Crystal record: MgGePb2N4 (Ama2)

This crystal was built from MgGeSn2N4 (I-4; itself made from MgSiN2 by substitution) by replacing Sn by Pb, then rearranging the Mg and Pb atoms into a pattern of space group Ama2.

Structure relaxed by PBEsol in the program Quantum ESPRESSO. Relaxed separately: the machine-learned potential PET-OMat-S.

Computing times, on virtual CPUs of a shared server
Method | k-points | One run
PBEsol (Quantum ESPRESSO) | 5×5×4 | 2.1 min on 8 CPUs
r2SCAN (VASP) | 5×5×4 | not given
PET-OMat-S | n/a | under 1 s on 1 CPU
One run is the wall time to compute the 16-atom cell from scratch, at fixed geometry with those k-points, plus any analysis of its bands, orbitals and charges, which differs between methods.

The density of states is a broadened average over interpolated bands, and can be 20% or more from the value at the Fermi level itself.

The crystal is orthorhombic (Ama2). Its primitive cell in extended XYZ format, in Å:
16
Lattice="2.4773 2.4773 -4.6778 2.4773 2.4773 4.6778 5.2748 -5.2748 0" pbc="T T T"
N 9.141 -1.324 -1.237
N 4.009 -1.181 -1.102
N 3.966 0.89 1.12
N 6.702 -1.649 -3.557
N 6.296 -4.169 -1.102
N 6.118 0.928 -1.237
N 6.08 -1.224 1.12
N 3.541 1.512 -3.557
Mg 7.63 -0.198 -2.305
Mg 4.992 2.44 -2.305
Pb 4.992 2.44 2.325
Pb 7.63 -0.198 2.325
Pb 7.743 -2.721 0.089
Pb 5.039 -0.151 -4.589
Ge 10.127 -0.338 -0.009
Ge 5.132 -0.058 -0.009

At 0 K, PET-OMat-S finds no imaginary vibration in a supercell of 64 atoms. In PBEsol another ordering, of space group C2, lies 23 meV/atom lower.

Formation energy (eV/atom): PBEsol gives 0.139, PET-OMat-S gives 0.182
Volume per atom (Å³): PBEsol gives 15.28, PET-OMat-S gives 15.84
Bulk modulus (GPa): PET-OMat-S gives 97
Density of states within 0.4 eV of E_F (states/eV per atom): PBEsol gives 0.27

It has no band gap in PBEsol, and the states at the Fermi level are mainly N p and Pb s.